Relaxed structures from a DFT study of N on O's site in BeO (P63mc); neutral

They can include metastable forms, forms that only their symmetry keeps from distorting, and reference structures, such as a clean host or a free molecule. Many lattices were held, and may come from another functional.

A supercell with the defect (36 Be, 1 N and 35 O atoms, net moment 1 μB), relaxed in r2SCAN:
72
Lattice="8.0785 0 0 4.0393 6.9962 0 0 0 8.7474" pbc="T T T"
Be 2.703 1.557 0.01
Be 5.379 1.557 0.01
Be 4.041 3.885 0.008
Be 6.726 3.891 0.01
Be 9.434 3.891 0.01
Be 5.388 6.208 0.01
Be 8.08 6.217 0.004
Be 10.772 6.208 0.01
O 2.718 1.551 1.65
O 5.364 1.551 1.65
O 4.041 3.885 1.655
O 6.724 3.907 1.65
O 9.436 3.907 1.65
O 5.402 6.198 1.65
O 8.08 6.217 1.655
O 10.759 6.198 1.65
N 8.08 1.553 1.785
Be 1.377 0.76 2.177
Be 4.038 0.778 2.188
Be 6.698 0.76 2.177
Be 2.688 3.109 2.185
Be 5.387 3.109 2.185
Be 8.077 3.148 2.177
Be 4.038 5.447 2.185
Be 6.731 5.443 2.188
Be 9.423 5.443 2.188
O 4.037 0.778 3.844
O 2.691 3.111 3.841
O 5.384 3.111 3.841
O 4.038 5.443 3.841
O 6.731 5.443 3.844
O 9.423 5.443 3.844
O 1.354 0.773 3.854
O 6.721 0.773 3.855
O 8.077 3.122 3.854
Be 2.698 1.555 4.373
Be 5.383 1.555 4.373
Be 8.08 1.553 4.357
Be 4.041 3.885 4.371
Be 6.73 3.888 4.373
Be 9.43 3.888 4.373
Be 5.387 6.213 4.373
Be 8.08 6.218 4.375
Be 10.772 6.213 4.373
O 2.696 1.554 6.03
O 5.386 1.554 6.03
O 8.08 1.553 6.032
O 4.041 3.885 6.028
O 6.732 3.886 6.03
O 9.428 3.886 6.03
O 5.387 6.216 6.03
O 8.08 6.217 6.028
O 10.773 6.216 6.03
Be 1.353 0.774 6.542
Be 6.723 0.774 6.542
Be 8.077 3.12 6.542
Be 4.038 0.777 6.562
Be 2.693 3.112 6.564
Be 5.383 3.112 6.564
Be 4.038 5.441 6.564
Be 6.732 5.443 6.562
Be 9.422 5.443 6.562
O 1.343 0.78 8.216
O 4.038 0.778 8.211
O 6.732 0.78 8.216
O 2.691 3.111 8.216
O 5.384 3.111 8.216
O 8.077 3.109 8.216
O 4.038 5.443 8.216
O 6.732 5.444 8.211
O 9.422 5.444 8.211
Be 8.08 1.553 8.607

A supercell with the defect (96 Be, 1 N and 95 O atoms, net moment 1 μB), relaxed in r2SCAN:
192
Lattice="10.7714 0 0 5.3857 9.3283 0 0 0 13.1211" pbc="T T T"
Be 2.703 1.558 0.009
Be 5.385 1.554 0.002
Be 8.068 1.558 0.009
Be 4.041 3.888 0.004
Be 6.73 3.888 0.004
Be 9.416 3.894 0.009
Be 12.126 3.894 0.009
Be 5.385 6.217 0.004
Be 8.079 6.219 0.002
Be 10.771 6.22 0.002
Be 13.463 6.219 0.002
Be 6.734 8.539 0.009
Be 9.426 8.55 0.002
Be 12.116 8.55 0.002
Be 14.808 8.54 0.009
O 2.724 1.552 1.65
O 8.047 1.552 1.65
O 9.412 3.915 1.65
O 12.131 3.915 1.65
O 6.75 8.525 1.65
O 14.792 8.525 1.65
O 5.385 1.554 1.652
O 4.041 3.888 1.653
O 6.73 3.888 1.653
O 5.385 6.216 1.653
O 8.079 6.219 1.652
O 10.771 6.223 1.653
O 13.464 6.219 1.652
O 9.429 8.548 1.653
O 12.113 8.548 1.653
N 10.771 1.554 1.783
Be 1.382 0.757 2.177
Be 4.049 0.776 2.189
Be 6.723 0.776 2.189
Be 9.39 0.757 2.178
Be 2.69 3.108 2.186
Be 5.386 3.11 2.187
Be 8.082 3.108 2.186
Be 10.772 3.151 2.177
Be 4.04 5.442 2.187
Be 6.732 5.442 2.187
Be 9.422 5.451 2.189
Be 12.122 5.451 2.189
Be 5.386 7.777 2.186
Be 8.085 7.766 2.189
Be 10.772 7.774 2.189
Be 13.459 7.766 2.189
O 4.043 0.777 3.843
O 6.729 0.777 3.843
O 2.693 3.11 3.84
O 5.386 3.109 3.841
O 8.079 3.11 3.84
O 4.039 5.442 3.841
O 6.733 5.442 3.841
O 9.424 5.445 3.843
O 12.119 5.445 3.843
O 5.386 7.774 3.84
O 8.081 7.771 3.843
O 10.772 7.774 3.842
O 13.462 7.771 3.843
O 1.358 0.771 3.851
O 9.414 0.771 3.851
O 10.772 3.122 3.851
Be 2.696 1.555 4.375
Be 5.385 1.554 4.376
Be 8.075 1.555 4.375
Be 10.771 1.554 4.361
Be 4.039 3.887 4.373
Be 6.732 3.887 4.373
Be 9.422 3.889 4.375
Be 12.12 3.889 4.375
Be 5.385 6.219 4.373
Be 8.078 6.219 4.376
Be 10.771 6.219 4.376
Be 13.464 6.219 4.376
Be 6.733 8.547 4.375
Be 14.809 8.547 4.375
Be 9.425 8.55 4.376
Be 12.117 8.55 4.376
O 2.694 1.555 6.029
O 5.385 1.555 6.029
O 8.077 1.555 6.03
O 10.771 1.554 6.025
O 4.039 3.887 6.027
O 6.732 3.887 6.027
O 9.423 3.887 6.03
O 12.119 3.887 6.03
O 5.385 6.218 6.027
O 8.078 6.218 6.029
O 10.771 6.219 6.029
O 13.464 6.218 6.029
O 6.732 8.549 6.029
O 14.81 8.549 6.03
O 9.425 8.551 6.029
O 12.117 8.551 6.029
Be 1.346 0.778 6.557
Be 4.04 0.778 6.561
Be 6.732 0.778 6.561
Be 9.426 0.778 6.557
Be 2.694 3.11 6.56
Be 5.386 3.11 6.56
Be 8.078 3.11 6.56
Be 10.772 3.109 6.557
Be 4.04 5.442 6.56
Be 6.732 5.442 6.56
Be 9.425 5.442 6.561
Be 12.118 5.442 6.561
Be 5.386 7.773 6.56
Be 8.079 7.773 6.561
Be 10.772 7.774 6.561
Be 13.464 7.773 6.561
O 1.346 0.778 8.215
O 4.04 0.778 8.214
O 6.732 0.778 8.214
O 9.426 0.778 8.215
O 2.694 3.11 8.215
O 5.386 3.11 8.214
O 8.078 3.11 8.215
O 10.772 3.109 8.215
O 4.04 5.442 8.214
O 6.732 5.442 8.214
O 9.425 5.442 8.214
O 12.118 5.442 8.214
O 5.386 7.773 8.215
O 8.079 7.774 8.214
O 10.772 7.774 8.214
O 13.464 7.774 8.214
Be 2.694 1.555 8.744
Be 5.385 1.555 8.747
Be 8.077 1.555 8.744
Be 10.771 1.555 8.742
Be 4.04 3.887 8.748
Be 6.731 3.887 8.748
Be 9.423 3.888 8.744
Be 12.119 3.888 8.744
Be 5.385 6.218 8.748
Be 8.078 6.218 8.747
Be 10.771 6.219 8.747
Be 13.464 6.218 8.747
Be 6.732 8.549 8.744
Be 14.81 8.549 8.744
Be 9.425 8.551 8.747
Be 12.117 8.551 8.747
O 2.693 1.554 10.4
O 5.385 1.555 10.4
O 8.078 1.554 10.4
O 10.771 1.554 10.406
O 4.039 3.886 10.401
O 6.732 3.886 10.401
O 9.425 3.887 10.4
O 12.118 3.887 10.4
O 5.385 6.219 10.401
O 8.078 6.218 10.4
O 10.771 6.219 10.399
O 13.464 6.218 10.4
O 6.732 8.551 10.4
O 9.425 8.551 10.399
O 12.117 8.551 10.399
O 14.81 8.551 10.4
Be 1.356 0.772 10.918
Be 4.042 0.776 10.934
Be 6.73 0.776 10.934
Be 9.416 0.772 10.919
Be 2.695 3.111 10.936
Be 5.386 3.11 10.936
Be 8.077 3.111 10.936
Be 10.772 3.12 10.919
Be 4.04 5.442 10.936
Be 6.732 5.442 10.936
Be 9.425 5.444 10.934
Be 12.118 5.444 10.934
Be 5.386 7.772 10.936
Be 8.081 7.772 10.934
Be 10.772 7.774 10.934
Be 13.462 7.772 10.934
O 1.346 0.778 12.59
O 4.04 0.776 12.584
O 6.732 0.776 12.584
O 9.426 0.778 12.59
O 2.693 3.11 12.588
O 5.386 3.109 12.587
O 8.079 3.11 12.588
O 10.772 3.109 12.59
O 4.039 5.442 12.587
O 6.733 5.442 12.587
O 9.426 5.443 12.584
O 12.117 5.443 12.584
O 5.386 7.774 12.588
O 8.08 7.774 12.584
O 10.772 7.774 12.585
O 13.463 7.774 12.584
Be 10.771 1.555 12.983

A supercell with the defect (36 Be, 1 N and 35 O atoms, net moment 1 μB), relaxed in HSE06 with r2SCAN's correction to the forces for the k-mesh:
72
Lattice="8.0527 0 0 4.0263 6.9738 0 0 0 8.7199" pbc="T T T"
Be 2.693 1.552 0.009
Be 5.362 1.552 0.009
Be 4.028 3.873 0.008
Be 6.705 3.878 0.009
Be 9.403 3.878 0.009
Be 5.371 6.189 0.009
Be 8.054 6.198 0.004
Be 10.737 6.189 0.009
O 2.709 1.546 1.645
O 5.347 1.546 1.645
O 4.028 3.873 1.65
O 6.703 3.894 1.645
O 9.406 3.894 1.645
O 5.384 6.179 1.645
O 8.054 6.197 1.649
O 10.725 6.179 1.645
N 8.054 1.548 1.777
Be 1.377 0.755 2.174
Be 4.025 0.775 2.182
Be 6.673 0.755 2.174
Be 2.68 3.099 2.179
Be 5.37 3.099 2.179
Be 8.051 3.143 2.174
Be 4.025 5.429 2.179
Be 6.71 5.426 2.182
Be 9.393 5.426 2.182
O 1.35 0.771 3.841
O 4.025 0.776 3.832
O 6.699 0.771 3.841
O 2.682 3.101 3.829
O 5.367 3.101 3.829
O 8.051 3.112 3.841
O 4.025 5.426 3.829
O 6.709 5.426 3.832
O 9.393 5.426 3.832
Be 8.054 1.549 4.344
Be 2.689 1.55 4.36
Be 5.366 1.55 4.36
Be 4.028 3.873 4.357
Be 6.709 3.875 4.36
Be 9.399 3.875 4.36
Be 5.37 6.194 4.36
Be 8.054 6.198 4.362
Be 10.738 6.194 4.36
O 2.688 1.549 6.01
O 5.369 1.549 6.01
O 8.055 1.548 6.012
O 4.028 3.873 6.009
O 6.711 3.874 6.01
O 9.398 3.874 6.01
O 5.37 6.195 6.01
O 8.055 6.197 6.009
O 10.739 6.196 6.01
Be 1.349 0.772 6.523
Be 4.025 0.775 6.542
Be 6.702 0.771 6.523
Be 2.685 3.102 6.543
Be 5.366 3.102 6.543
Be 8.051 3.109 6.523
Be 4.025 5.423 6.543
Be 6.71 5.426 6.542
Be 9.392 5.426 6.542
O 1.34 0.777 8.188
O 4.025 0.775 8.185
O 6.709 0.777 8.188
O 2.683 3.101 8.19
O 5.367 3.101 8.19
O 8.051 3.1 8.188
O 4.025 5.426 8.19
O 6.71 5.426 8.185
O 9.392 5.426 8.185
Be 8.054 1.548 8.578

A supercell with the defect (36 Be, 1 N and 35 O atoms, net moment 1 μB), relaxed in PBEsol with r2SCAN's correction to the forces for the k-mesh:
72
Lattice="8.0834 0 0 4.0417 7.0004 0 0 0 8.7516" pbc="T T T"
Be 2.704 1.558 0.01
Be 5.383 1.558 0.01
Be 4.043 3.888 0.007
Be 6.731 3.894 0.008
Be 9.439 3.894 0.008
Be 5.391 6.213 0.009
Be 8.085 6.222 0.004
Be 10.779 6.214 0.01
O 2.72 1.551 1.651
O 5.367 1.551 1.652
O 4.043 3.887 1.655
O 6.728 3.91 1.65
O 9.442 3.91 1.65
O 5.405 6.201 1.651
O 8.085 6.221 1.655
O 10.766 6.201 1.652
N 8.085 1.552 1.776
Be 1.377 0.76 2.176
Be 4.04 0.778 2.19
Be 6.703 0.76 2.177
Be 2.689 3.11 2.185
Be 5.391 3.11 2.185
Be 8.081 3.15 2.17
Be 6.736 5.447 2.19
Be 9.428 5.447 2.19
Be 4.04 5.45 2.185
O 4.04 0.779 3.846
O 2.693 3.113 3.842
O 5.387 3.112 3.842
O 4.04 5.446 3.842
O 6.735 5.446 3.846
O 9.428 5.446 3.846
O 1.354 0.774 3.854
O 6.725 0.773 3.855
O 8.082 3.122 3.85
Be 2.7 1.557 4.375
Be 5.386 1.557 4.376
Be 8.085 1.553 4.356
Be 4.043 3.887 4.373
Be 6.733 3.889 4.374
Be 9.437 3.889 4.374
Be 5.39 6.216 4.375
Be 8.085 6.221 4.378
Be 10.779 6.215 4.376
O 2.697 1.555 6.032
O 5.39 1.555 6.032
O 8.085 1.554 6.031
O 4.044 3.888 6.03
O 6.737 3.888 6.031
O 9.434 3.888 6.03
O 5.39 6.22 6.032
O 8.085 6.221 6.03
O 10.78 6.22 6.032
Be 8.082 3.118 6.549
Be 1.35 0.777 6.55
Be 4.04 0.778 6.565
Be 6.731 0.777 6.55
Be 2.694 3.114 6.566
Be 5.386 3.113 6.567
Be 4.04 5.444 6.567
Be 6.736 5.447 6.565
Be 9.428 5.447 6.565
O 1.345 0.781 8.222
O 4.04 0.778 8.214
O 6.736 0.781 8.223
O 2.693 3.113 8.218
O 5.387 3.113 8.219
O 8.082 3.114 8.22
O 4.04 5.447 8.219
O 6.735 5.448 8.213
O 9.428 5.448 8.213
Be 8.086 1.558 8.657
